Computed properties of PbSi3C2Ge2 (Cmm2)

This crystal was built from SnSi3C2Ge2 (Cmm2; itself made from SiGe by substitution) by replacing Sn by Pb.

How was it computed?
VASP relaxed the cell in r2SCAN, with PBE PAW potentials (C, Si, Ge_d, Pb_d), a 520 eV cutoff, Gaussian smearing of 0.1 eV. A copy was also relaxed with PBE (VASP) and the machine-learned potential PET-OMAD-S.

Computing times, on virtual CPUs of a shared server
Method | k-points | One run
r2SCAN (VASP) | 8×8×8 | not given
r2SCAN (GPAW) | 8×8×8 | 3.3 min on 8 CPUs
PBE (VASP) | 8×8×8 | not given
SCAN (VASP) | 8×8×8 | not given
PET-OMAD-S | n/a | under 1 s on 1 CPU
One run is the wall time to compute the 8-atom cell from scratch, at fixed geometry with those k-points, plus any analysis of its bands, orbitals and charges, which differs between methods.

The density of states is a broadened average over interpolated bands, and can be 20% or more from the value at the Fermi level itself. The formation energy's elemental references include diamond-cubic C.

Where are the atoms?
{"space_group": "Cmm2 (No. 35)", "abc_angstrom": [6.345, 7.91, 5.374], "angles": [90, 90, 90], "sites": [["C", "4e", 0, 0.2997, 0.2371], ["Si", "4c", 0.25, 0.25, 0.0553], ["Si", "2b", 0, 0.5, 0.4346], ["Ge", "4d", 0.2368, 0, 0.7989], ["Pb", "2a", 0, 0, 0.3829]]}

What does the calculation predict?
Property | Method and value
Formation energy (eV/atom) | r2SCAN gives 0.454, PBE gives 0.449, PET-OMAD-S gives 0.425
Volume per atom (Å³) | r2SCAN gives 16.86, PBE gives 17.36, PET-OMAD-S gives 16.87
Bulk modulus (GPa) | PET-OMAD-S gives 90
Density of states at E_F (states/eV per atom) | r2SCAN gives 0.26, PBE gives 0.33

It has no band gap in r2SCAN.

What is known of its stability?
At 0 K, PET-OMAD-S finds no imaginary vibration in a supercell of 64 atoms. In r2SCAN it is unstable against its elements.